Relaxed structures: KLuS2

Films of KLuS2 with (11-20) faces were cut to different thicknesses. Each has the bulk's composition, and bare surfaces. The in-plane lattice was held at the bulk's, and all atoms relaxed.

The (11-20) surface of KLuS2 (R-3m), 4.0 Å film, relaxed in r2SCAN (VASP):
8
Lattice="7.6523 -0.0042 0 -2.0411 6.5402 0 0 0 14.9879" pbc="T T F"
K -1.021 3.27 6.289
S 1.819 1.324 6.391
S 3.792 5.212 6.391
Lu 3.826 -0.002 7.302
Lu 2.806 3.268 7.686
S 4.813 1.942 8.597
S 0.798 4.594 8.597
K 0 0 8.699

The (11-20) surface of KLuS2 (R-3m), 4.0 Å film, relaxed in PBE (VASP):
8
Lattice="7.705 0 0 -2.0516 6.5737 0 0 0 14.9879" pbc="T T F"
K -1.026 3.287 6.307
S 1.84 1.331 6.384
S 3.813 5.243 6.384
Lu 3.852 0 7.308
Lu 2.827 3.287 7.68
S 4.839 1.956 8.604
S 0.815 4.617 8.604
K 0 0 8.681

The (11-20) surface of KLuS2 (R-3m), 6.0 Å film, relaxed in r2SCAN (VASP):
12
Lattice="7.6523 -0.0042 0 -2.0411 6.5402 0 0 0 16.9758" pbc="T T F"
K -1.021 3.27 6.191
S 1.904 1.617 6.472
S 3.707 4.919 6.472
Lu 3.826 -0.002 6.808
K 0 0 8.488
S 4.98 1.623 8.488
Lu 2.806 3.268 8.488
S 0.632 4.913 8.488
Lu 3.826 -0.002 10.168
S 1.904 1.617 10.504
S 3.707 4.919 10.504
K -1.021 3.27 10.785

The (11-20) surface of KLuS2 (R-3m), 6.0 Å film, relaxed in PBE (VASP):
12
Lattice="7.705 0 0 -2.0516 6.5737 0 0 0 16.9758" pbc="T T F"
K -1.026 3.287 6.175
S 1.928 1.628 6.46
S 3.725 4.945 6.46
Lu 3.852 0 6.808
K 0 0 8.488
S 5.013 1.635 8.488
Lu 2.827 3.287 8.488
S 0.641 4.938 8.488
Lu 3.852 0 10.168
S 1.928 1.628 10.516
S 3.725 4.945 10.516
K -1.026 3.287 10.801

The (11-20) surface of KLuS2 (R-3m), 8.0 Å film, relaxed in r2SCAN (VASP):
16
Lattice="7.6523 -0.0042 0 -2.0411 6.5402 0 0 0 18.9638" pbc="T T F"
K -1.021 3.27 6.252
S 1.91 1.587 6.411
S 3.701 4.949 6.411
Lu 3.826 -0.002 6.992
Lu 2.806 3.268 8.214
K 0 0 8.314
S 4.927 1.621 8.586
S 0.684 4.915 8.586
S 1.705 1.645 10.378
S 3.906 4.891 10.378
K -1.021 3.27 10.649
Lu 3.826 -0.002 10.749
Lu 2.806 3.268 11.971
S 4.722 1.679 12.553
S 0.889 4.857 12.553
K 0 0 12.712

The (11-20) surface of KLuS2 (R-3m), 8.0 Å film, relaxed in PBE (VASP):
16
Lattice="7.705 0 0 -2.0516 6.5737 0 0 0 18.9638" pbc="T T F"
K -1.026 3.287 6.235
S 1.934 1.593 6.388
S 3.719 4.98 6.388
Lu 3.852 0 6.995
Lu 2.827 3.287 8.192
K 0 0 8.294
S 4.957 1.638 8.584
S 0.696 4.936 8.584
S 1.722 1.649 10.38
S 3.931 4.924 10.38
K -1.026 3.287 10.67
Lu 3.852 0 10.772
Lu 2.827 3.287 11.969
S 4.745 1.693 12.576
S 0.908 4.88 12.576
K 0 0 12.729
